Relaxed structures: Pb3SSe2

In Pb3SSe2, every Pb atom was replaced by Zn, Ge, Cd or Sn. Each began in the structure of Pb3SSe2, and the atoms and the lattice relaxed within its symmetry.

Zn3SSe2 (P-3m1), unstable to distortion according to a learned potential, relaxed in PBEsol (VASP):
{"group": "P-3m1", "cell": {"a": 3.659, "c": 9.055}, "sites": [["S", "1a", 0, 0, 0], ["Se", "2d", "1/3", "2/3", 0.3292], ["Zn", "1b", 0, 0, 0.5], ["Zn", "2d", "1/3", "2/3", 0.8443]]}

Ge3SSe2 (P-3m1), unstable to distortion according to a learned potential, relaxed in PBEsol (VASP):
{"group": "P-3m1", "cell": {"a": 3.882, "c": 9.498}, "sites": [["Ge", "1b", 0, 0, 0.5], ["Ge", "2d", "1/3", "2/3", 0.8432], ["S", "1a", 0, 0, 0], ["Se", "2d", "1/3", "2/3", 0.3283]]}

Cd3SSe2 (P-3m1), relaxed in PBEsol (VASP):
{"group": "P-3m1", "cell": {"a": 3.931, "c": 9.652}, "sites": [["Cd", "1b", 0, 0, 0.5], ["Cd", "2d", "1/3", "2/3", 0.8421], ["S", "1a", 0, 0, 0], ["Se", "2d", "1/3", "2/3", 0.329]]}

Sn3SSe2 (P-3m1), relaxed in PBEsol (VASP):
{"group": "P-3m1", "cell": {"a": 4.162, "c": 10.173}, "sites": [["S", "1a", 0, 0, 0], ["Se", "2d", "1/3", "2/3", 0.3285], ["Sn", "1b", 0, 0, 0.5], ["Sn", "2d", "1/3", "2/3", 0.8429]]}

Sn3SSe2 (P-3m1), held on the lattice of Pb3SSe2, relaxed in PBEsol (VASP):
{"group": "P-3m1", "cell": {"a": 4.267, "c": 10.449}, "sites": [["S", "1a", 0, 0, 0], ["Se", "2d", "1/3", "2/3", 0.3288], ["Sn", "1b", 0, 0, 0.5], ["Sn", "2d", "1/3", "2/3", 0.8423]]}
